Relaxed structures: TaW2N3

One point defect at a time was put into TaW2N3: N vacancy (next to 3 Ta and 3 W); N vacancy (next to 6 W). The perfect cell has 24 atoms. Its lattice was held, and the atoms relaxed.

A neutral N vacancy (next to 3 Ta and 3 W) in TaW2N3 (P-6m2), 24-atom cell, relaxed in PBE:
{"group": "P3m1", "cell": {"a": 5.801, "c": 8.67}, "sites": [["N", "1a", 0, 0, 0.1733], ["N", "1a", 0, 0, 0.5082], ["N", "3d", 0.0018, 0.5009, 0.827], ["N", "3d", 0.5002, 0.0004, 0.1727], ["N", "3d", 0.5023, 0.0046, 0.4959], ["Ta", "1c", "2/3", "1/3", 0.9994], ["Ta", "3d", 0.1659, 0.3319, 0.9983], ["W", "1c", "2/3", "1/3", 0.3349], ["W", "1c", "2/3", "1/3", 0.6659], ["W", "3d", 0.165, 0.3301, 0.6668], ["W", "3d", 0.1679, 0.3357, 0.3349]]}

A neutral N vacancy (next to 6 W) in TaW2N3 (P-6m2), 24-atom cell, relaxed in PBE:
{"group": "P-6m2", "cell": {"a": 5.801, "c": 8.67}, "sites": [["N", "2g", 0, 0, 0.1748], ["N", "3k", 0.0039, 0.5019, 0.5], ["N", "6n", 0.5018, 0.0037, 0.1705], ["Ta", "1e", "2/3", "1/3", 0], ["Ta", "3j", 0.1667, 0.3333, 0], ["W", "2i", "2/3", "1/3", 0.3342], ["W", "6n", 0.1646, 0.3292, 0.3374]]}
